Crystal record: FeCN2 (Cmcm)

FeCN2 was modelled from NiCN2 (P63/mmc) by replacing Ni by Fe.

We optimised the atoms and lattice with plane-wave PBEsol in VASP, keeping the symmetry.

Computing times, on virtual CPUs of a shared Intel Xeon server
Method | k-points | One run
PBEsol (VASP) | 10×6×3 | not given
HSEsol (VASP) | 5×3×2 | not given
HSE06 (VASP) | 10×6×4 | not given
PBEsol+DMFT (w2dynamics) | 16×16×4 | 6.2 min on 8 CPUs
One run is the wall time to compute the 16-atom cell from scratch, at fixed geometry with those k-points, plus any analysis of its bands, orbitals and charges, which differs between methods. HSE06 (VASP) takes its exact exchange from every second k-point along each axis. DMFT's k-points and times are for primitive cells, which can have fewer atoms, and one run covers its bands and all the iterations of its loop.

The formation energy's elemental references include diamond-cubic C. The density of states is a broadened average over interpolated bands, and can be 20% or more from the value at the Fermi level itself. Bulk FeCN2 was computed with one antiparallel order, which can lower its symmetry. At its relaxed geometry under PBEsol, the parallel order ends about 85 meV per magnetic atom higher, and no other order was tried.

Property | PBEsol
Formation energy (eV/atom) | 0.159
Volume per atom (Å³) | 9.66
Density of states within 0.4 eV of E_F (states/eV per atom) | 0.62

It has no band gap in PBEsol, and the states at the Fermi level are mainly Fe d. Dynamical mean-field theory (PBEsol+DMFT in w2dynamics; U = 7.2 eV and J = 0.82 eV on Fe d; a static U of 6 eV on N p) describes the paramagnet at 600 K. Such results depend on U and J, and a gap is typically 0.6 eV off. The paramagnet is an insulator, whose states are 87% Fe d just below the gap and 63% just above. It has a gap of about 1.5 eV and unscreened d moments of up to 3.7 μB.

The machine-learned potential SevenNet-l3i5 relaxes the crystal into a higher symmetry, or very nearly so. In PBEsol it is unstable against its elements.

data_FeCN2
_symmetry_space_group_name_H-M 'Cmcm'
_symmetry_Int_Tables_number 63
_cell_length_a 2.975
_cell_length_b 5.445
_cell_length_c 9.545
_cell_angle_alpha 90
_cell_angle_beta 90
_cell_angle_gamma 90
loop_
_atom_site_label
_atom_site_fract_x
_atom_site_fract_y
_atom_site_fract_z
C1 0 0.3264 0.25
N1 0 0.3259 0.1203
Fe1 0 0 0